Relaxed structures: TaNbAsP

In TaNbAsP, every P atom was replaced by N, Sb or Bi. Each began in the structure of TaNbAsP, and the atoms and the lattice relaxed within its symmetry.

TaNbAsP (Pmm2), relaxed in WC (Quantum ESPRESSO):
{"group": "Pmm2", "cell": {"a": 3.374, "b": 3.386, "c": 11.501}, "sites": [["As", "1c", 0.5, 0, 0.1635], ["As", "1d", 0.5, 0.5, 0.421], ["Nb", "1b", 0, 0.5, 0.2496], ["Nb", "1c", 0.5, 0, 0.7501], ["P", "1a", 0, 0, 0.914], ["P", "1b", 0, 0.5, 0.671], ["Ta", "1a", 0, 0, 0.5092], ["Ta", "1d", 0.5, 0.5, 0.9911]]}

TaNbAsP (Pmm2), relaxed in vdW-DF3-opt1 (Quantum ESPRESSO):
{"group": "Pmm2", "cell": {"a": 3.382, "b": 3.393, "c": 11.524}, "sites": [["As", "1c", 0.5, 0, 0.1634], ["As", "1d", 0.5, 0.5, 0.4211], ["Nb", "1b", 0, 0.5, 0.2496], ["Nb", "1c", 0.5, 0, 0.7501], ["P", "1a", 0, 0, 0.9141], ["P", "1b", 0, 0.5, 0.6709], ["Ta", "1a", 0, 0, 0.5092], ["Ta", "1d", 0.5, 0.5, 0.9911]]}

TaNbAsN (Pmm2), relaxed in PBEsol (our DFT code):
{"group": "Pmm2", "cell": {"a": 3.104, "b": 3.136, "c": 11.399}, "sites": [["As", "1b", 0, 0.5, 0.8536], ["As", "1d", 0.5, 0.5, 0.5712], ["N", "1a", 0, 0, 0.0967], ["N", "1c", 0.5, 0, 0.319], ["Nb", "1b", 0, 0.5, 0.2465], ["Nb", "1c", 0.5, 0, 0.7485], ["Ta", "1a", 0, 0, 0.4626], ["Ta", "1d", 0.5, 0.5, 0.0324]]}

TaNbAsN (Pmm2), relaxed in vdW-DF3-opt1 (Quantum ESPRESSO):
{"group": "Pmm2", "cell": {"a": 3.118, "b": 3.149, "c": 11.453}, "sites": [["As", "1b", 0, 0.5, 0.854], ["As", "1d", 0.5, 0.5, 0.5708], ["N", "1a", 0, 0, 0.0969], ["N", "1c", 0.5, 0, 0.3188], ["Nb", "1b", 0, 0.5, 0.2465], ["Nb", "1c", 0.5, 0, 0.7485], ["Ta", "1a", 0, 0, 0.4619], ["Ta", "1d", 0.5, 0.5, 0.033]]}

TaNbAsN (Pmm2), relaxed in HSE06 (our DFT code):
{"group": "Pmm2", "cell": {"a": 3.111, "b": 3.145, "c": 11.399}, "sites": [["As", "1b", 0, 0.5, 0.8522], ["As", "1d", 0.5, 0.5, 0.5711], ["N", "1a", 0, 0, 0.0965], ["N", "1c", 0.5, 0, 0.3195], ["Nb", "1b", 0, 0.5, 0.247], ["Nb", "1c", 0.5, 0, 0.7489], ["Ta", "1a", 0, 0, 0.4638], ["Ta", "1d", 0.5, 0.5, 0.0315]]}

TaNbAsSb (Pmm2), relaxed in PBEsol (our DFT code):
{"group": "Pmm2", "cell": {"a": 3.543, "b": 3.554, "c": 12.021}, "sites": [["As", "1c", 0.5, 0, 0.1755], ["As", "1d", 0.5, 0.5, 0.4112], ["Nb", "1b", 0, 0.5, 0.2506], ["Nb", "1c", 0.5, 0, 0.7491], ["Sb", "1a", 0, 0, 0.924], ["Sb", "1b", 0, 0.5, 0.659], ["Ta", "1a", 0, 0, 0.4818], ["Ta", "1d", 0.5, 0.5, 0.0182]]}

TaNbAsSb (Pmm2), relaxed in vdW-DF3-opt1 (Quantum ESPRESSO):
{"group": "Pmm2", "cell": {"a": 3.559, "b": 3.569, "c": 12.076}, "sites": [["As", "1c", 0.5, 0, 0.1753], ["As", "1d", 0.5, 0.5, 0.4113], ["Nb", "1b", 0, 0.5, 0.2506], ["Nb", "1c", 0.5, 0, 0.7491], ["Sb", "1a", 0, 0, 0.9239], ["Sb", "1b", 0, 0.5, 0.6591], ["Ta", "1a", 0, 0, 0.4822], ["Ta", "1d", 0.5, 0.5, 0.0179]]}

TaNbAsSb (Pmm2), relaxed in HSE06 (our DFT code):
{"group": "Pmm2", "cell": {"a": 3.549, "b": 3.562, "c": 12.055}, "sites": [["As", "1c", 0.5, 0, 0.1752], ["As", "1d", 0.5, 0.5, 0.4108], ["Nb", "1b", 0, 0.5, 0.2509], ["Nb", "1c", 0.5, 0, 0.749], ["Sb", "1a", 0, 0, 0.9238], ["Sb", "1b", 0, 0.5, 0.6594], ["Ta", "1a", 0, 0, 0.4824], ["Ta", "1d", 0.5, 0.5, 0.018]]}

TaNbAsBi (Pmm2), relaxed in PBEsol (our DFT code):
{"group": "Pmm2", "cell": {"a": 3.579, "b": 3.592, "c": 12.296}, "sites": [["As", "1c", 0.5, 0, 0.1787], ["As", "1d", 0.5, 0.5, 0.4079], ["Bi", "1a", 0, 0, 0.9263], ["Bi", "1b", 0, 0.5, 0.6543], ["Nb", "1b", 0, 0.5, 0.2512], ["Nb", "1c", 0.5, 0, 0.7494], ["Ta", "1a", 0, 0, 0.4741], ["Ta", "1d", 0.5, 0.5, 0.0275]]}

TaNbAsBi (Pmm2), relaxed in WC (Quantum ESPRESSO):
{"group": "Pmm2", "cell": {"a": 3.586, "b": 3.601, "c": 12.331}, "sites": [["As", "1c", 0.5, 0, 0.1786], ["As", "1d", 0.5, 0.5, 0.408], ["Bi", "1a", 0, 0, 0.9262], ["Bi", "1b", 0, 0.5, 0.6544], ["Nb", "1b", 0, 0.5, 0.2512], ["Nb", "1c", 0.5, 0, 0.7495], ["Ta", "1a", 0, 0, 0.4744], ["Ta", "1d", 0.5, 0.5, 0.0273]]}

TaNbAsBi (Pmm2), relaxed in vdW-DF3-opt1 (Quantum ESPRESSO):
{"group": "Pmm2", "cell": {"a": 3.595, "b": 3.608, "c": 12.343}, "sites": [["As", "1c", 0.5, 0, 0.1783], ["As", "1d", 0.5, 0.5, 0.4082], ["Bi", "1a", 0, 0, 0.9262], ["Bi", "1b", 0, 0.5, 0.6546], ["Nb", "1b", 0, 0.5, 0.2512], ["Nb", "1c", 0.5, 0, 0.7494], ["Ta", "1a", 0, 0, 0.4745], ["Ta", "1d", 0.5, 0.5, 0.027]]}

TaNbAsBi (Pmm2), relaxed in HSE06 (our DFT code):
{"group": "Pmm2", "cell": {"a": 3.587, "b": 3.602, "c": 12.302}, "sites": [["As", "1c", 0.5, 0, 0.1781], ["As", "1d", 0.5, 0.5, 0.4078], ["Bi", "1a", 0, 0, 0.9261], ["Bi", "1b", 0, 0.5, 0.6552], ["Nb", "1b", 0, 0.5, 0.2514], ["Nb", "1c", 0.5, 0, 0.749], ["Ta", "1a", 0, 0, 0.4751], ["Ta", "1d", 0.5, 0.5, 0.0267]]}
